Relaxed structures: IrRh2Sn

A uniaxial stress strained IrRh2Sn along [001]. Positive strain is tensile. The atoms and the rest of the lattice relaxed, so that the only stress is the imposed one.

IrRh2Sn (I4/mmm), relaxed in r2SCAN (VASP):
{"group": "I4/mmm", "cell": {"a": 3.986, "c": 7.695}, "sites": [["Ir", "2a", 0, 0, 0], ["Rh", "4d", 0, 0.5, 0.25], ["Sn", "2b", 0, 0, 0.5]]}

IrRh2Sn (I4/mmm), relaxed in PBE (SIESTA):
{"group": "I4/mmm", "cell": {"a": 4.028, "c": 7.761}, "sites": [["Ir", "2a", 0, 0, 0], ["Rh", "4d", 0, 0.5, 0.25], ["Sn", "2b", 0, 0, 0.5]]}

IrRh2Sn (I4/mmm), +1.2% uniaxial strain along [001], relaxed in r2SCAN (VASP):
{"group": "I4/mmm", "cell": {"a": 3.97, "c": 7.787}, "sites": [["Ir", "2a", 0, 0, 0], ["Rh", "4d", 0, 0.5, 0.25], ["Sn", "2b", 0, 0, 0.5]]}

IrRh2Sn (I4/mmm), +1.2% uniaxial strain along [001], relaxed in PBEsol (GPAW):
{"group": "I4/mmm", "cell": {"a": 3.951, "c": 7.751}, "sites": [["Ir", "2a", 0, 0, 0], ["Rh", "4d", 0, 0.5, 0.25], ["Sn", "2b", 0, 0, 0.5]]}

IrRh2Sn (I4/mmm), +1.2% uniaxial strain along [001], relaxed in PBE (SIESTA):
{"group": "I4/mmm", "cell": {"a": 4.012, "c": 7.854}, "sites": [["Ir", "2a", 0, 0, 0], ["Rh", "4d", 0, 0.5, 0.25], ["Sn", "2b", 0, 0, 0.5]]}

IrRh2Sn (I4/mmm), +2.4% uniaxial strain along [001], relaxed in r2SCAN (VASP):
{"group": "I4/mmm", "cell": {"a": 3.955, "c": 7.879}, "sites": [["Ir", "2a", 0, 0, 0], ["Rh", "4d", 0, 0.5, 0.25], ["Sn", "2b", 0, 0, 0.5]]}

IrRh2Sn (I4/mmm), +2.4% uniaxial strain along [001], relaxed in PBEsol (GPAW):
{"group": "I4/mmm", "cell": {"a": 3.936, "c": 7.843}, "sites": [["Ir", "2a", 0, 0, 0], ["Rh", "4d", 0, 0.5, 0.25], ["Sn", "2b", 0, 0, 0.5]]}

IrRh2Sn (I4/mmm), +2.4% uniaxial strain along [001], relaxed in PBE (SIESTA):
{"group": "I4/mmm", "cell": {"a": 3.997, "c": 7.947}, "sites": [["Ir", "2a", 0, 0, 0], ["Rh", "4d", 0, 0.5, 0.25], ["Sn", "2b", 0, 0, 0.5]]}

IrRh2Sn (I4/mmm), +3.6% uniaxial strain along [001], relaxed in r2SCAN (VASP):
{"group": "I4/mmm", "cell": {"a": 3.941, "c": 7.972}, "sites": [["Ir", "2a", 0, 0, 0], ["Rh", "4d", 0, 0.5, 0.25], ["Sn", "2b", 0, 0, 0.5]]}

IrRh2Sn (I4/mmm), +3.6% uniaxial strain along [001], relaxed in PBEsol (GPAW):
{"group": "I4/mmm", "cell": {"a": 3.921, "c": 7.935}, "sites": [["Ir", "2a", 0, 0, 0], ["Rh", "4d", 0, 0.5, 0.25], ["Sn", "2b", 0, 0, 0.5]]}

IrRh2Sn (I4/mmm), +3.6% uniaxial strain along [001], relaxed in PBE (SIESTA):
{"group": "I4/mmm", "cell": {"a": 3.982, "c": 8.04}, "sites": [["Ir", "2a", 0, 0, 0], ["Rh", "4d", 0, 0.5, 0.25], ["Sn", "2b", 0, 0, 0.5]]}

IrRh2Sn (I4/mmm), +3.6% uniaxial strain along [001], other dimensions held, relaxed in r2SCAN (VASP):
{"group": "I4/mmm", "cell": {"a": 3.986, "c": 7.972}, "sites": [["Ir", "2a", 0, 0, 0], ["Rh", "4d", 0, 0.5, 0.25], ["Sn", "2b", 0, 0, 0.5]]}

IrRh2Sn (I4/mmm), +3.6% uniaxial strain along [001], other dimensions held, relaxed in PBEsol (GPAW):
{"group": "I4/mmm", "cell": {"a": 3.967, "c": 7.935}, "sites": [["Ir", "2a", 0, 0, 0], ["Rh", "4d", 0, 0.5, 0.25], ["Sn", "2b", 0, 0, 0.5]]}

IrRh2Sn (I4/mmm), +3.6% uniaxial strain along [001], other dimensions held, relaxed in PBE (SIESTA):
{"group": "I4/mmm", "cell": {"a": 4.028, "c": 8.04}, "sites": [["Ir", "2a", 0, 0, 0], ["Rh", "4d", 0, 0.5, 0.25], ["Sn", "2b", 0, 0, 0.5]]}
